Relaxed structures from a DFT study of interstitial Cl in MgF2 (P42/mnm)

They can include metastable forms and reference structures, such as a clean host or a free molecule. Learned potentials proposed many of the starting structures, and made any amorphous part.

A periodic cell (ClF52Mg26, charge +2, atomic moments summing to 0.9 μB), relaxed in r2SCAN:
79
Lattice="9.2388 0 -3.0447 0 4.6194 -9.1341 4.6194 9.2388 0" pbc="T T T"
Mg 9.239 4.655 -12.162
F 8.373 5.623 -10.652
F 10.042 8.33 -10.654
F 8.29 10.203 -10.704
Mg 6.89 6.919 -10.642
Mg 11.481 11.543 -10.628
F 10.039 12.918 -10.62
F 7.827 3.369 -9.224
Mg 9.292 4.72 -9.157
Mg 4.444 4.762 -9.246
F 1.428 6.042 -9.158
F 10.714 6.069 -9.152
Mg 9.044 9.257 -9.204
F 7.727 12.562 -9.169
F 6.016 5.934 -9.11
F 7.747 7.847 -9.12
F 3.177 7.934 -9.126
Mg 4.594 9.303 -9.142
F 10.645 10.476 -9.128
F 6.05 10.621 -9.122
F 5.195 3.566 -7.815
F 0.887 3.737 -7.599
F 8.421 5.623 -7.584
F 3.706 5.654 -7.603
Mg 6.878 6.913 -7.624
Mg 2.258 7.034 -7.645
F 5.462 8.285 -7.635
F 10.06 8.341 -7.609
Mg 11.468 9.662 -7.598
F 3.74 10.215 -7.571
F 8.34 10.199 -7.61
Mg 6.913 11.604 -7.634
Cl 6.852 3.371 -7.22
F 12.312 8.157 -6.273
F 3.187 3.298 -6.104
Mg 9.41 4.762 -6.072
F 5.992 5.951 -6.127
F 7.721 7.84 -6.1
Mg 4.768 9.28 -6.129
F 6.125 10.647 -6.102
F 8.155 3.138 -6.011
Mg 4.475 4.722 -6.049
F 10.737 6.115 -6.046
Mg 9.028 9.229 -6.016
F 10.654 10.409 -6.001
F 3.062 8.125 -5.932
F 5.531 3.661 -4.68
Mg 2.311 2.375 -4.563
F 0.945 3.81 -4.582
F 10.165 3.776 -4.558
F 8.328 5.538 -4.625
Mg 2.307 6.857 -4.563
Mg 6.902 6.886 -4.57
F 5.508 8.274 -4.582
F 10.047 8.291 -4.57
F 12.98 10.161 -4.583
F 3.971 10.259 -4.581
Mg 6.877 2.188 -4.476
F 3.753 5.61 -4.512
Mg 11.557 7.022 -4.508
F 8.31 10.21 -4.524
F 7.768 3.236 -3.064
F 3.2 3.326 -3.066
Mg 9.195 4.642 -3.065
F 6.037 5.975 -3.062
F 7.752 7.874 -3.062
F 6.004 1.333 -2.99
F 1.444 1.467 -3.034
Mg 4.653 4.615 -3.024
F 10.633 6.027 -3.04
F 12.4 7.92 -2.992
Mg 9.191 9.21 -3.04
Mg 4.785 9.274 -3.025
F 3.681 1.017 -1.609
Mg 2.31 2.404 -1.532
F 5.481 3.688 -1.503
F 3.751 5.654 -1.544
Mg 6.88 6.94 -1.537
F 5.452 8.281 -1.511

A periodic cell (ClF128Mg64, charge -1), relaxed in r2SCAN:
193
Lattice="-9.2388 -9.2388 0 9.2388 -9.2388 0 0 -9.2388 12.1788" pbc="T T T"
F 1.386 -17.055 0.001
F -1.399 -15.243 0.004
F 3.211 -15.239 0.001
Mg -4.61 -13.848 0.023
Mg -0.008 -13.84 0.011
F -3.206 -12.453 0.019
F 1.396 -12.45 0.005
F 6.019 -12.446 0.006
F -1.395 -10.656 0.024
F -6.008 -10.624 0.028
F 3.212 -10.625 0.011
F 7.839 -10.628 0.001
Mg 0.002 -9.253 0.029
F -3.235 -7.847 0.04
F 1.379 -7.827 0.029
F 6.013 -7.817 0.014
F -1.401 -6.03 0.03
F 3.214 -5.994 0.03
F 1.406 -3.206 0.023
Mg 4.618 -9.225 0.05
F -0.915 -17.567 1.51
Mg -2.303 -16.155 1.524
Mg 2.301 -16.148 1.52
F -3.708 -14.76 1.538
F 0.905 -14.751 1.522
F -5.521 -12.934 1.546
F -0.91 -12.94 1.537
F 3.726 -12.936 1.507
Mg -6.932 -11.546 1.53
Mg -2.31 -11.545 1.538
Mg 2.316 -11.548 1.52
Mg 6.935 -11.539 1.517
F -8.328 -10.141 1.517
F -3.711 -10.144 1.51
F 0.917 -10.146 1.542
F 5.533 -10.138 1.544
F -5.54 -8.314 1.504
F -0.913 -8.336 1.549
Mg -2.3 -6.925 1.535
Mg 2.298 -6.911 1.536
F -3.703 -5.527 1.513
F 0.902 -5.515 1.535
F -0.908 -3.699 1.518
F 3.702 -8.308 1.551
Mg -0.001 -18.48 3.033
F -3.226 -17.077 3.025
F 1.384 -17.064 3.025
F -1.405 -15.254 3.031
F 3.217 -15.229 3.027
Mg 4.642 -13.852 3.027
F 6.045 -12.455 3.031
F 1.42 -12.446 3.026
F -6.031 -10.624 3.04
F -1.402 -10.628 3.049
F 3.236 -10.611 3.014
F 7.842 -10.643 3.036
Mg -4.623 -9.229 3.005
F -3.224 -7.823 3.044
Mg -0.009 -4.6 3.045
Mg -4.615 -13.85 3.065
Mg 0.002 -13.844 3.063
F -7.844 -12.449 3.051
F -3.219 -12.45 3.054
Mg 0.005 -9.24 3.067
Mg 4.619 -9.219 3.064
F 1.391 -7.822 3.055
F -1.401 -6.003 3.051
F 3.207 -5.997 3.054
F -0.94 -17.62 4.527
F 3.667 -17.514 4.469
Mg 2.279 -16.129 4.547
F 0.91 -14.77 4.534
F 3.808 -12.891 4.509
Mg 2.376 -11.52 4.539
F -3.741 -10.116 4.531
F 0.893 -19.385 4.561
Mg -2.321 -16.201 4.553
F -3.732 -14.797 4.562
F 5.537 -14.747 4.559
F -5.521 -12.92 4.583
F -0.886 -12.935 4.578
F 8.325 -12.933 4.573
Mg -6.945 -11.537 4.567
Mg -2.317 -11.527 4.58
Mg 6.922 -11.533 4.57
F 0.951 -10.126 4.565
F 5.524 -10.132 4.576
F -0.918 -8.318 4.576
F 3.706 -8.308 4.578
Mg -2.309 -6.904 4.569
Mg 2.3 -6.909 4.575
F 0.897 -5.508 4.565
F -1.252 -15.403 5.929
F 1.641 -12.638 5.899
Mg 4.506 -18.353 5.987
F -3.118 -12.577 6.035
F -1.302 -10.685 6.021
Mg -0.006 -23.081 6.097
F 1.4 -21.684 6.101
F -1.404 -19.871 6.094
F 3.138 -19.794 6.052
Mg -4.624 -18.454 6.117
Mg -0.024 -18.45 6.09
F -3.21 -17.053 6.111
F 1.408 -17.076 6.073
F 5.949 -16.99 6.052
F 3.225 -15.257 6.072
F -6.058 -15.217 6.083
F 7.837 -15.248 6.101
Mg -4.613 -13.858 6.099
Mg 0.024 -13.84 6.118
Mg 4.596 -13.823 6.084
F 6.022 -12.447 6.095
F 3.208 -10.626 6.11
Mg 0.009 -9.229 6.097
F 1.373 -7.791 6.083
F 0.016 -12.301 7.529
F -0.917 -22.172 7.617
Mg -2.319 -20.771 7.618
Mg 2.317 -20.74 7.617
F -3.71 -19.378 7.617
F 0.887 -19.369 7.621
F -5.549 -17.536 7.616
F -0.906 -17.537 7.617
F 3.665 -17.518 7.616
Mg 6.893 -16.164 7.616
Mg -6.938 -16.147 7.617
Mg 2.292 -16.143 7.616
Mg -2.201 -15.98 7.63
F -3.85 -14.856 7.619
F 0.928 -14.778 7.619
F -8.34 -14.748 7.617
F 5.519 -14.738 7.613
F -5.52 -12.902 7.613
F 3.69 -12.944 7.622
Mg -1.914 -11.935 7.615
Mg 2.14 -11.644 7.604
Cl -3.578 -10.274 7.618
F 1.007 -10.002 7.615
F -0.945 -8.327 7.62
F -1.551 -13.87 7.698
Mg -0.007 -23.081 9.137
F -3.219 -21.687 9.142
F 1.399 -21.685 9.131
F -1.403 -19.873 9.139
Mg -4.632 -18.46 9.116
F -3.22 -17.056 9.127
F 7.833 -15.248 9.134
Mg -4.619 -13.856 9.136
Mg -0.011 -13.869 9.116
Mg 4.6 -13.83 9.146
F 3.206 -10.637 9.122
Mg 0.011 -9.235 9.135
F 3.137 -19.797 9.183
Mg -0.028 -18.447 9.153
Mg 4.499 -18.351 9.247
F 1.406 -17.076 9.162
F -7.868 -17.029 9.15
F 5.942 -16.985 9.18
F 3.225 -15.261 9.16
F -6.058 -15.219 9.152
F -3.16 -12.55 9.215
F -1.269 -10.732 9.197
F -1.212 -15.483 9.338
F 1.549 -12.589 9.302
F 0.897 -23.985 10.669
F -0.915 -22.175 10.662
F 3.71 -22.167 10.659
Mg -2.316 -20.772 10.664
Mg 2.294 -20.78 10.665
F -3.716 -19.372 10.656
F 0.896 -19.389 10.676
F 5.505 -19.344 10.701
F -0.957 -17.655 10.726
F -5.538 -17.552 10.656
F 8.309 -17.567 10.651
Mg -2.327 -16.224 10.695
Mg -6.939 -16.148 10.66
Mg 2.276 -16.13 10.688
Mg 6.927 -16.144 10.667
F -3.724 -14.801 10.668
F 0.923 -14.756 10.697
F 5.535 -14.743 10.675
F -0.912 -12.96 10.658
F 3.768 -12.912 10.706
Mg -2.322 -11.528 10.653
Mg 2.353 -11.527 10.68
F 0.95 -10.115 10.673
F 3.664 -17.515 10.767
Mg -4.628 -18.468 12.169
Mg -4.609 -13.853 12.167
Mg -0.004 -13.851 12.172
Mg 0.001 -9.233 12.169

A periodic cell (ClF128Mg64, charge +1), relaxed in r2SCAN:
193
Lattice="-9.2388 -9.2388 0 9.2388 -9.2388 0 0 -9.2388 12.1788" pbc="T T T"
Mg 0.025 -13.87 0.01
Mg -4.642 -13.833 0.018
F 6.232 -7.978 0.006
F -6.017 -6.039 0
F 3.237 -6.029 0
F -3.24 -3.257 0.003
F 1.226 -16.753 0.303
F -3.727 -14.744 1.51
F -5.538 -12.956 1.531
F -0.931 -12.989 1.512
F 3.703 -12.979 1.529
Mg -2.308 -11.552 1.518
Mg 2.312 -11.565 1.522
F 0.924 -10.162 1.502
F -3.705 -10.147 1.521
F 5.594 -10.137 1.493
F -5.568 -8.342 1.497
F -0.907 -8.338 1.503
F 3.768 -8.319 1.496
Mg -2.306 -6.939 1.512
Mg 2.322 -6.94 1.514
F 0.919 -5.552 1.511
F -3.723 -5.542 1.528
F -0.898 -3.739 1.523
Mg -2.326 -16.025 1.634
F 0.971 -14.692 1.579
Mg -6.946 -11.566 1.554
Mg 6.925 -11.636 1.559
F -0.989 -17.489 1.702
Mg 2.427 -16.055 1.673
F -8.32 -10.262 1.774
F -3.218 -12.465 3.035
F -1.385 -10.655 3.028
F 3.255 -10.641 3.017
F 7.808 -10.627 3.042
Mg -4.625 -9.249 3.046
Mg 0.008 -9.246 3.013
Mg 4.646 -9.237 3.047
F 1.422 -7.859 3.02
F -3.241 -7.834 3.023
F -1.4 -6.022 3.024
F 3.235 -6.029 3.031
Mg 0.022 -4.644 3.047
Mg 0.04 -18.491 3.106
F -3.238 -17.031 3.062
F 1.422 -17.034 3.087
F -1.394 -15.197 3.11
Mg -4.64 -13.839 3.067
Mg 0.016 -13.815 3.08
Mg 4.649 -13.84 3.067
F -7.789 -12.538 3.082
F 6.021 -12.462 3.069
F 1.408 -12.433 3.052
F -5.978 -10.673 3.063
F 3.278 -15.229 3.159
F 0.926 -10.148 4.53
F -0.914 -8.333 4.52
Mg -2.31 -6.931 4.537
Mg 2.319 -6.94 4.544
F 0.922 -19.396 4.629
F -0.904 -17.563 4.596
F 3.702 -17.575 4.566
Mg -2.302 -16.165 4.609
Mg 2.309 -16.168 4.631
F -3.703 -14.766 4.564
F 0.926 -14.751 4.585
F 5.551 -14.754 4.573
F -5.521 -12.95 4.587
F -0.9 -12.926 4.588
F 3.724 -12.925 4.569
F 8.343 -12.943 4.551
Mg -6.924 -11.556 4.575
Mg -2.311 -11.546 4.555
Mg 2.33 -11.532 4.561
Mg 6.95 -11.538 4.583
F -3.695 -10.142 4.561
F 5.543 -10.143 4.566
F 3.717 -8.338 4.558
F 0.909 -5.56 4.566
Mg 0.001 -9.244 6.017
F -1.397 -19.87 6.103
Mg -4.612 -18.479 6.088
Mg 0.003 -18.479 6.122
F -3.219 -17.081 6.106
F 1.397 -17.079 6.12
F -6.006 -15.27 6.063
F -1.393 -15.252 6.112
F 3.231 -15.253 6.121
Mg -4.612 -13.863 6.088
Mg 0.009 -13.852 6.1
Mg 4.623 -13.843 6.077
F -7.828 -12.468 6.097
F -3.215 -12.461 6.075
F 1.411 -12.452 6.081
F 6.027 -12.451 6.088
F -6.003 -10.647 6.094
F -1.393 -10.638 6.074
F 3.225 -10.629 6.088
Mg -4.619 -9.245 6.079
F 1.403 -7.856 6.057
F -3.237 -7.831 6.051
F -1.397 -6.011 6.051
Mg 0.008 -4.617 6.072
Mg 6.91 -16.148 7.54
F -0.943 -8.315 7.514
F -0.899 -22.179 7.594
Mg -2.304 -20.789 7.613
Mg 2.322 -20.785 7.607
F -3.713 -19.399 7.615
F 0.921 -19.393 7.633
F -5.539 -17.581 7.614
F -0.908 -17.573 7.636
F 3.7 -17.584 7.602
Mg -6.931 -16.173 7.552
Mg -2.303 -16.175 7.623
Mg 2.313 -16.179 7.629
F -8.326 -14.774 7.595
F -3.699 -14.775 7.603
F 0.912 -14.786 7.612
F 5.537 -14.749 7.586
F -5.522 -12.948 7.605
F -0.898 -12.945 7.622
F 3.725 -12.934 7.604
Mg -2.31 -11.557 7.578
Mg 2.317 -11.549 7.596
F 0.9 -10.15 7.565
F -3.689 -10.137 7.608
Mg -0.069 -9.217 8.981
Mg 0.011 -23.079 9.105
F -3.207 -21.717 9.136
F 1.413 -21.707 9.132
F -1.388 -19.897 9.143
F 3.245 -19.887 9.148
Mg -4.613 -18.488 9.126
Mg 0.007 -18.488 9.145
Mg 4.624 -18.473 9.115
F -7.862 -17.064 9.076
F -3.228 -17.082 9.136
F 5.942 -16.995 9.075
F -1.402 -15.265 9.144
F 3.241 -15.275 9.137
F -6.005 -15.245 9.06
F 7.828 -15.213 9.058
Mg -4.612 -13.863 9.108
Mg 0.008 -13.889 9.127
Mg 4.63 -13.87 9.095
F -3.234 -12.474 9.095
F 1.45 -12.535 9.099
F -1.423 -10.656 9.119
F 1.417 -17.094 9.154
F 3.211 -10.65 9.157
F 8.089 -17.549 10.384
F 0.844 -10.458 10.401
Mg 6.871 -16.029 10.531
F 0.91 -24.034 10.638
F 3.705 -22.217 10.647
Mg 2.311 -20.803 10.648
F -3.706 -19.395 10.645
Mg -6.853 -16.074 10.567
F -3.722 -14.782 10.643
F -0.904 -12.975 10.645
F 3.751 -13.018 10.632
Mg -2.349 -11.654 10.613
Mg 2.395 -11.711 10.636
F -0.918 -22.237 10.667
Mg -2.3 -20.8 10.655
F 0.922 -19.402 10.66
F 5.582 -19.376 10.661
F -0.908 -17.579 10.66
F 3.764 -17.559 10.676
F -5.522 -17.534 10.657
Mg -2.31 -16.183 10.655
Mg 2.323 -16.178 10.659
F 0.928 -14.779 10.656
F 5.506 -14.747 10.683
Cl -8.101 -18.303 11.58
F -5.962 -19.971 12.148
F -1.359 -24.6 12.163
F -3.223 -21.701 12.176
F 1.41 -21.716 12.169
F -1.389 -19.898 12.174
F 3.236 -19.917 12.174
Mg -4.599 -18.504 12.174
Mg 0.006 -18.488 12.17
Mg 4.588 -18.528 12.174
Mg 7.993 -18.17 12.171
F -3.23 -17.082 12.176
F 1.429 -17.102 12.174
F -1.409 -15.261 12.17
Mg -4.621 -13.879 12.177
Mg 0.01 -13.884 12.177
F 1.415 -12.482 12.168
F -1.464 -10.756 12.155

A periodic cell (ClF128Mg64, charge +3), relaxed in r2SCAN:
193
Lattice="-9.2388 -9.2388 0 9.2388 -9.2388 0 0 -9.2388 12.1788" pbc="T T T"
F 1.395 -17.039 0.039
F 3.21 -15.195 0.015
Mg -0.024 -13.865 0.028
F -3.199 -12.472 0.027
F 6.027 -12.427 0.003
F -1.406 -10.619 0.026
F 3.187 -10.588 0.027
F 7.801 -10.556 0.022
Mg -4.617 -9.219 0.03
Mg -0.03 -9.199 0.027
F -3.212 -7.819 0.026
F -1.43 -5.964 0.024
Mg -0.03 -4.575 0.006
F -1.441 -15.261 0.067
Mg 4.632 -13.827 0.084
F 1.369 -12.456 0.056
F -5.554 -12.865 1.384
Mg -2.417 -16.244 1.487
Mg 2.351 -16.121 1.528
F -3.738 -14.783 1.541
Mg -6.96 -11.498 1.475
Mg -2.306 -11.537 1.535
Mg 2.301 -11.507 1.521
Mg 6.898 -11.487 1.501
F -8.38 -10.144 1.499
F 0.895 -10.124 1.535
F 5.48 -10.11 1.54
F -5.504 -8.285 1.536
F -0.91 -8.286 1.55
F 3.711 -8.235 1.475
Mg 2.259 -6.887 1.489
F 0.878 -5.497 1.509
F -0.893 -17.488 1.615
F 0.856 -14.784 1.601
F -0.927 -12.979 1.602
F 3.724 -12.888 1.571
F -3.721 -10.161 1.551
Mg -2.312 -6.9 1.555
F -3.709 -5.502 1.565
F -0.902 -3.598 1.567
Mg -4.756 -13.719 2.858
Mg 0.184 -18.43 3.012
F -7.815 -12.436 3.02
F 6.049 -12.433 3.016
F -6.048 -10.597 3.016
F 3.176 -10.572 3.048
Mg 4.452 -9.18 2.973
F 1.438 -7.834 3.045
F 3.163 -5.943 3.015
Mg 0.022 -4.604 3.037
F -3.168 -17.227 3.094
F 1.504 -17.045 3.059
F 3.233 -15.194 3.058
Mg 4.625 -13.827 3.072
Mg 0.125 -13.725 3.076
F -3.201 -12.517 3.088
F 1.461 -12.391 3.076
F -1.389 -10.637 3.051
Mg -4.613 -9.206 3.052
Mg 0.001 -9.21 3.056
F -3.21 -7.816 3.074
F -1.401 -5.964 3.068
F 7.7 -10.382 3.242
F -1.572 -15.124 3.417
F -4.014 -14.862 4.352
Mg -2.326 -18.209 4.541
F -5.546 -12.887 4.455
Mg -6.926 -11.515 4.54
F 0.931 -19.411 4.562
F 3.732 -17.55 4.586
F -0.633 -17.481 4.579
Mg 2.388 -16.122 4.582
F 0.971 -14.705 4.566
F 5.559 -14.695 4.596
F -0.828 -12.902 4.633
F 3.772 -12.857 4.593
F 8.406 -12.895 4.582
Mg 6.894 -11.753 4.584
Mg -2.289 -11.487 4.567
Mg 2.346 -11.473 4.582
F -3.72 -10.155 4.564
F 5.44 -10.179 4.568
F 0.909 -10.121 4.585
F -0.894 -8.296 4.581
F 3.764 -8.257 4.599
Mg -2.299 -6.897 4.585
Mg 2.286 -6.9 4.562
F 0.925 -5.505 4.574
Cl -2.391 -15.079 5.018
F -1.517 -19.65 5.899
F -3.268 -12.471 6.037
Mg 0.219 -18.487 6.127
F -3.073 -17.403 6.14
F 6.037 -17.064 6.097
F 1.497 -17.05 6.111
F -0.998 -15.388 6.114
F -6.019 -15.185 6.107
F 3.226 -15.192 6.109
F 7.848 -15.207 6.104
Mg -9.204 -13.851 6.109
Mg 4.623 -13.827 6.125
Mg 0.224 -13.734 6.133
Mg -4.853 -13.64 6.053
F -7.732 -12.493 6.1
F 1.501 -12.38 6.106
F -5.995 -10.672 6.104
F -1.404 -10.627 6.101
F 3.187 -10.581 6.123
Mg -4.597 -9.225 6.093
Mg 0.003 -9.204 6.106
F 1.442 -7.815 6.103
F 6.049 -12.435 6.152
Mg 4.483 -9.225 6.192
F -3.325 -14.961 6.717
F -0.856 -22.073 7.583
F 0.924 -19.448 7.642
F -0.792 -17.63 7.597
F 3.733 -17.564 7.612
Mg -6.959 -16.134 7.647
Mg 2.377 -16.14 7.645
Mg 6.932 -16.14 7.616
F -8.319 -14.727 7.641
F 0.95 -14.744 7.642
F 5.527 -14.746 7.623
F -0.921 -12.978 7.553
F 3.727 -12.89 7.63
Mg -2.301 -11.533 7.609
F -3.723 -10.176 7.612
F 0.906 -10.124 7.621
F -0.898 -8.29 7.617
Mg -2.326 -20.751 7.667
Mg 2.333 -20.787 7.66
F -3.763 -19.39 7.661
F -5.503 -17.477 7.669
Mg -2.234 -16.429 7.69
F -5.468 -12.967 7.708
Mg 2.319 -11.502 7.665
F -1.405 -19.828 9.142
Mg 4.625 -18.461 9.134
F 1.419 -17.074 9.124
F 6.033 -17.072 9.129
F -1.482 -15.251 9.054
F -5.963 -15.208 9.133
F 7.835 -15.208 9.132
Mg -0.024 -13.848 9.146
Mg 4.627 -13.828 9.136
F -3.208 -12.518 9.102
F 1.368 -12.438 9.129
F -1.407 -10.633 9.127
Mg -0.005 -9.209 9.136
Mg -0.011 -23.058 9.154
F -3.194 -21.684 9.161
F 1.438 -21.705 9.172
F 3.224 -19.885 9.169
Mg -4.653 -18.471 9.21
Mg 0.051 -18.488 9.187
F -3.26 -17.056 9.162
F -7.825 -17.045 9.159
F 3.228 -15.222 9.158
F 3.188 -10.586 9.162
Mg -4.721 -13.722 9.342
F 5.51 -19.402 10.645
F -0.917 -17.525 10.64
F 3.699 -17.545 10.638
Mg 6.931 -16.14 10.638
F 5.535 -14.758 10.645
F -0.942 -12.933 10.649
F 3.707 -12.903 10.634
F 0.899 -23.99 10.679
F -0.904 -22.163 10.684
Mg -2.308 -20.767 10.687
Mg 2.266 -20.748 10.713
F -3.711 -19.375 10.689
F 0.887 -19.377 10.701
F -5.522 -17.516 10.696
F 8.331 -17.519 10.657
Mg -6.933 -16.142 10.684
Mg -2.321 -16.129 10.703
Mg 2.296 -16.14 10.658
F 0.859 -14.766 10.653
F -3.73 -14.726 10.684
Mg -2.304 -11.517 10.655
Mg 2.281 -11.524 10.66
F 0.878 -10.122 10.664
F 3.678 -22.108 10.803
Mg 4.588 -18.466 12.137
F 6.009 -17.104 12.146
Mg 4.62 -13.843 12.11
Mg -0.013 -27.655 12.165
F -6.055 -19.817 12.165
F 1.378 -17.055 12.168
F 3.201 -15.211 12.17
F 1.366 -12.428 12.162

A periodic cell (ClF128Mg64, atomic moments summing to 0.9 μB), relaxed in r2SCAN:
193
Lattice="-9.2388 -9.2388 0 9.2388 -9.2388 0 0 -9.2388 12.1788" pbc="T T T"
F -1.373 -15.298 0.034
F 3.23 -15.241 0.015
Mg -4.603 -13.869 0.027
Mg 0.01 -13.863 0.022
Mg 4.633 -13.843 0.003
F -3.21 -12.464 0.016
F 1.395 -12.449 0.005
F -1.398 -10.642 0.004
F 3.219 -10.637 0.009
F 7.834 -10.599 0.012
Mg -4.551 -9.282 0.019
Mg -0.002 -9.235 0.006
Mg 4.614 -9.238 0.012
F -3.197 -7.85 0.021
F 1.402 -7.841 0.004
F 6.047 -7.849 0.026
F -1.405 -6.021 0.003
F 3.235 -6.033 0.006
Mg -0.017 -4.625 0.001
F -5.715 -10.892 0.102
Mg -0.195 -18.307 0.185
F 1.172 -16.747 0.156
F -3.713 -14.755 1.545
F -0.925 -12.952 1.532
F 3.711 -12.948 1.529
Mg -6.917 -11.549 1.526
Mg -2.303 -11.548 1.534
Mg 2.309 -11.549 1.526
Mg 6.927 -11.54 1.531
F 0.912 -10.148 1.52
F 5.534 -10.137 1.537
F -5.582 -8.357 1.48
F -0.91 -8.33 1.529
F 3.709 -8.322 1.528
Mg -2.303 -6.926 1.529
Mg 2.306 -6.922 1.524
F -3.699 -5.518 1.523
F 0.905 -5.523 1.524
F -0.91 -3.697 1.516
Mg -2.352 -16.125 1.573
Mg 2.321 -16.094 1.579
F 0.947 -14.659 1.595
F -5.568 -13.021 1.562
F -8.361 -10.107 1.591
F -3.642 -10.102 1.575
F -1.007 -17.533 1.706
Mg 4.637 -13.847 3.047
F -3.233 -12.455 3.047
F -7.85 -12.443 3.048
F 6.023 -12.448 3.046
F 3.229 -10.638 3.042
Mg -4.637 -9.223 3.043
Mg 0.005 -9.241 3.037
F -3.244 -7.815 3.044
F 1.396 -7.836 3.041
F -1.395 -6.015 3.045
Mg 0 -4.611 3.044
Mg 0.007 -18.473 3.134
F -3.263 -17.043 3.084
F 1.391 -17.05 3.076
F 3.25 -15.253 3.084
F -1.419 -15.224 3.079
Mg -4.634 -13.86 3.072
Mg -0.017 -13.821 3.079
F 1.388 -12.427 3.058
F -1.381 -10.651 3.055
F -6.023 -10.636 3.055
F 7.841 -10.635 3.064
Mg 4.612 -9.231 3.056
F 3.22 -6.036 3.058
F 0.91 -19.388 4.613
F -0.921 -17.558 4.619
F 3.691 -17.559 4.563
Mg -2.321 -16.157 4.593
Mg 2.3 -16.151 4.593
F -3.722 -14.764 4.583
F 0.902 -14.755 4.583
F 5.546 -14.762 4.561
F -5.546 -12.95 4.582
F -0.925 -12.929 4.592
F 3.718 -12.947 4.563
F 8.329 -12.941 4.564
Mg -6.936 -11.55 4.575
Mg -2.329 -11.537 4.562
Mg 2.32 -11.546 4.562
Mg 6.929 -11.543 4.575
F -3.723 -10.136 4.563
F 0.923 -10.144 4.554
F 5.531 -10.14 4.575
F -0.915 -8.334 4.551
F 3.693 -8.34 4.582
Mg -2.308 -6.93 4.562
Mg 2.302 -6.933 4.567
F 0.912 -5.522 4.563
F 1.393 -21.692 6.095
F -1.4 -19.877 6.101
F 3.204 -19.872 6.089
Mg -0.004 -18.478 6.127
Mg 4.595 -18.465 6.08
F -3.235 -17.074 6.106
F 1.402 -17.089 6.096
F 6.008 -17.074 6.079
F -6.023 -15.264 6.089
F 3.223 -15.257 6.103
F -1.422 -15.24 6.105
Mg -4.634 -13.862 6.099
Mg 4.638 -13.866 6.074
Mg 9.234 -13.85 6.082
Mg -0.014 -13.85 6.101
F -3.24 -12.464 6.073
F 1.408 -12.473 6.073
F 6.034 -12.463 6.084
F -1.418 -10.636 6.08
F 3.231 -10.649 6.08
Mg 0.004 -9.252 6.058
Mg 4.612 -9.237 6.099
F 1.389 -7.835 6.078
F -1.397 -6.019 6.079
F -0.925 -8.325 7.55
F -0.918 -22.188 7.61
Mg -2.313 -20.792 7.617
Mg 2.307 -20.782 7.616
F -3.703 -19.387 7.609
F 0.91 -19.384 7.634
F -5.558 -17.587 7.635
F -0.918 -17.569 7.631
F 3.7 -17.566 7.619
Mg -6.945 -16.155 7.598
Mg -2.316 -16.168 7.62
Mg 2.301 -16.175 7.618
Mg 6.935 -16.173 7.598
F -3.719 -14.769 7.618
F 0.859 -14.833 7.583
F 5.552 -14.79 7.591
F -8.327 -14.736 7.597
F 3.779 -12.959 7.583
F -5.536 -12.947 7.617
F -0.904 -12.921 7.636
Mg -2.365 -11.556 7.584
Mg 2.335 -11.589 7.582
F -3.776 -10.166 7.575
F 0.921 -10.157 7.569
F 1.595 -12.751 9.011
F -1.622 -10.514 9.046
Mg -0.006 -23.084 9.13
F -3.205 -21.722 9.14
F 1.392 -21.684 9.136
F -1.392 -19.89 9.14
F 3.214 -19.875 9.143
Mg -4.606 -18.49 9.133
Mg 4.624 -18.487 9.134
F -3.213 -17.086 9.129
F 1.395 -17.078 9.149
F 6.025 -17.082 9.13
F -7.933 -16.987 9.075
F -6.029 -15.253 9.128
F -1.41 -15.271 9.143
F 3.236 -15.285 9.128
F 7.856 -15.278 9.134
Mg -4.626 -13.861 9.14
Mg -0.002 -13.901 9.123
Mg 4.661 -13.912 9.112
F -3.234 -12.47 9.132
F 3.278 -10.739 9.114
Mg -0.084 -9.25 9.054
Mg -0.006 -18.477 9.151
F 0.477 -10.928 10.056
F 0.921 -23.952 10.646
F -3.677 -19.383 10.639
F 3.771 -13.065 10.645
F -0.942 -12.988 10.641
Mg 2.366 -11.805 10.581
Mg -2.302 -11.53 10.633
F -0.919 -22.203 10.673
F 3.705 -22.189 10.663
Mg -2.3 -20.805 10.662
Mg 2.307 -20.786 10.663
F 0.909 -19.384 10.668
F 5.513 -19.39 10.679
F -0.918 -17.57 10.668
F 3.721 -17.569 10.662
F 8.308 -17.617 10.659
F -5.404 -17.455 10.675
Mg -2.322 -16.174 10.664
Mg 2.323 -16.177 10.664
Mg 6.939 -16.175 10.66
Mg -6.949 -16.108 10.661
F -3.714 -14.769 10.662
F 0.914 -14.78 10.673
F 5.568 -14.793 10.675
Cl -7.552 -18.798 11.075
F 6.03 -21.678 12.175
F 1.415 -12.474 12.172
